Relaxed structures: ZrTa5C6

Films of ZrTa5C6 with (100) faces were cut to different thicknesses. Each has the bulk's composition, and bare surfaces. Indices refer to the conventional cell of the ordered crystal (C2/m). On the cubic axes of the simpler crystal in which Zr and Ta aren't told apart, (100) is of the type {110}. The in-plane lattice was held at the bulk's, and all atoms relaxed.

The (100) surface of ZrTa5C6 (C2/m), 4.8 Å film, relaxed in PBE (VASP):
12
Lattice="6.3797 0 0 0 4.5127 0 0 0 16.243" pbc="T T F"
C 0.045 2.256 6.494
C 3.136 2.256 6.494
Ta 0.015 0 6.694
Ta 3.166 0 6.694
C 1.591 0 8.122
C 4.78 0 8.122
Ta 1.591 2.256 8.122
Zr 4.78 2.256 8.122
Ta 0.015 0 9.549
Ta 3.166 0 9.549
C 0.045 2.256 9.749
C 3.136 2.256 9.749

The (100) surface of ZrTa5C6 (C2/m), 9.6 Å film, relaxed in PBE (VASP):
24
Lattice="6.3797 0 0 0 4.5127 0 0 0 21.0273" pbc="T T F"
C 0.043 2.256 6.493
C 3.135 2.256 6.5
Ta 0.009 0 6.702
Ta 3.169 0 6.705
Ta 1.587 2.256 8.026
C 1.585 0 8.107
C 4.782 0 8.087
Zr 4.781 2.256 8.057
Ta 3.179 0 9.694
Ta 6.378 0 9.701
C 0.02 2.256 9.742
C 3.157 2.256 9.742
C 1.615 0 11.286
C 4.751 0 11.286
Ta 1.592 2.256 11.333
Ta 4.773 2.256 11.327
C 3.186 2.256 12.921
C 6.369 2.256 12.94
Ta 3.185 0 13.002
Zr 6.37 0 12.971
Ta 1.603 2.256 14.323
Ta 4.762 2.256 14.325
C 1.636 0 14.528
C 4.729 0 14.535

The (100) surface of ZrTa5C6 (C2/m), 14.4 Å film, relaxed in PBE (VASP):
36
Lattice="6.3797 0 0 0 4.5127 0 0 0 25.8116" pbc="T T F"
C 0.044 2.256 6.507
C 3.131 2.256 6.508
Ta 0.011 0 6.718
Ta 3.163 0 6.715
Ta 1.588 2.256 8.041
C 1.585 0 8.11
C 4.778 0 8.082
Zr 4.778 2.256 8.063
Ta 3.177 0 9.711
Ta 6.376 0 9.725
C 3.158 2.256 9.749
C 0.016 2.256 9.75
C 1.616 0 11.288
C 4.747 0 11.289
Ta 1.597 2.256 11.331
Ta 4.764 2.256 11.326
Ta 3.181 0 12.906
Zr 6.371 0 12.906
C 3.181 2.256 12.906
C 6.371 2.256 12.906
C 1.615 0 14.522
C 4.746 0 14.523
Ta 1.598 2.256 14.485
Ta 4.765 2.256 14.48
Ta 3.185 0 16.101
Ta 6.366 0 16.087
C 3.204 2.256 16.063
C 6.346 2.256 16.061
C 1.584 0 17.73
C 4.777 0 17.702
Zr 1.584 2.256 17.748
Ta 4.774 2.256 17.771
Ta 3.199 0 19.096
Ta 6.351 0 19.093
C 3.231 2.256 19.304
C 6.318 2.256 19.305
